Crystal record: CaYCu2Sn2 (P-3m1)

The starting structure is a calculated one from the Alexandria database (agm004743720).

Method
Our DFT code relaxed the cell in r2SCAN, with our DFT code's soft PAW datasets, plane waves to 500 eV, Gaussian smearing of 0.1 eV. A copy was also relaxed with the hybrid HSE06 (our DFT code), PBEsol (our DFT code) and the machine-learned potential PET-MAD-S 1.6.

Computing times, on virtual CPUs of a shared AMD EPYC server
Method | k-points | One run
r2SCAN (our DFT code) | 10×10×6 | 59 s on 1 CPU
r2SCAN (VASP) | 10×10×6 | not given
PBEsol (our DFT code) | 10×10×6 | 38 s on 1 CPU
r2SCAN+D3(BJ) (our DFT code) | 10×10×6 | 2 min on 1 CPU
HSE06 (our DFT code) | 8×8×5 | 44 s on 6 CPUs
PET-MAD-S 1.6 | n/a | under 1 s on 1 CPU
One run is the wall time to compute the 6-atom cell from scratch, at fixed geometry with those k-points, plus any analysis of its bands, orbitals and charges, which differs between methods.

A machine-learned potential finds that this structure, once disturbed, distorts and gains at least 23 meV per atom. HSE06 tends to make a metal's bands too wide and its moments too large, so a GGA is often nearer to measurement. The density of states is a broadened average over interpolated bands, and can be 20% or more from the value at the Fermi level itself.

Structure
The crystal is trigonal (P-3m1). Its primitive cell in JSON:
{"lattice_angstrom": [[4.5244, 0.0, 0.0], [-2.2622, 3.9183, 0.0], [0.0, 0.0, 7.6035]], "species": ["Ca", "Cu", "Cu", "Y", "Sn", "Sn"], "fractional": [[0.0, 0.0, 0.0], [0.3333, 0.6667, 0.287], [0.6667, 0.3333, 0.713], [0.0, 0.0, 0.5], [0.3333, 0.6667, 0.7332], [0.6667, 0.3333, 0.2668]]}

Properties
Property | r2SCAN | HSE06 | PBEsol | PET-MAD-S 1.6
Formation energy (eV/atom) | −0.566 | −0.585 | −0.550 | −0.561
Volume per atom (Å³) | 22.47 | 22.77 | 21.64 | 22.56
Bulk modulus (GPa) | n/a | n/a | 61 | 56
Density of states at E_F (states/eV per atom) | 0.45 | 0.38 | 0.44 | n/a
Shear modulus (GPa) | n/a | n/a | 39 | 37
Debye temperature from elasticity (K) | n/a | n/a | 296 | 288
Highest phonon at Γ (cm⁻¹) | n/a | 193 | 200 | 199

It has no band gap in r2SCAN. It has none in HSE06 either.

Stability
At 0 K, PBEsol finds it unstable, with imaginary vibration at the zone centre (down to 50i cm⁻¹).